Triclinic CuAuB2S4 from first principles

CuAuB2S4 was derived from CuBS2 (P21) by replacing 50% of the Cu by Au in an ordered pattern.

Structure relaxed by r2SCAN in the program VASP. Also run on that structure: the hybrid HSE06 (VASP). Relaxed separately: PBEsol (VASP).

Computing times, on virtual CPUs of a shared AMD EPYC server
Method | k-points | One run
r2SCAN (VASP) | 6×5×4 | not given
PBEsol (VASP) | 6×5×4 | not given
TASK (GPAW) | 6×5×4 | 1.9 min on 4 CPUs
mBJ (VASP) | 6×5×4 | not given
PBE0 (Quantum ESPRESSO) | 3×3×2 | not given
HSE06 (VASP) | 3×3×2 | not given
One run is the wall time to compute the 8-atom cell from scratch, at fixed geometry with those k-points, plus any analysis of its bands, orbitals and charges, which differs between methods.

The formation energy's elemental references include the S8 molecule.

The crystal is triclinic (P1). Its primitive cell in JSON:
{"lattice_angstrom": [[-0.1097, 0.0081, -4.1822], [0.0484, 4.7165, -0.0094], [6.8675, 0.07, 0.1094]], "species": ["B", "B", "S", "S", "S", "S", "Au", "Cu"], "fractional": [[0.0774, 0.1605, 0.631], [0.9537, 0.6779, 0.3648], [0.2173, 0.3568, 0.4116], [0.8178, 0.8495, 0.5958], [0.2652, 0.2729, 0.8562], [0.7001, 0.7157, 0.1393], [0.1868, 0.9775, 0.1566], [0.7817, 0.5009, 0.8448]]}

At 0 K, PBEsol finds no imaginary vibration at the zone centre. Its r2SCAN energy of mixing from CuBS2 and AuBS2 in the P21 structure is +12 meV/atom.

Property | r2SCAN | HSE06 | PBEsol
Band gap (eV) | 1.19 | 1.91 | 0.86
Formation energy (eV/atom) | −0.281 | n/a | −0.234
Volume per atom (Å³) | 16.92 | n/a | 16.28
Bulk modulus (GPa) | 61 | n/a | 69

In r2SCAN the valence edge is mainly S p and Cu d. PBE0 typically makes a semiconductor's gap 0.5 eV too wide. The hybrid PBE0 in the program Quantum ESPRESSO disagrees on the band gap, giving 2.63 eV.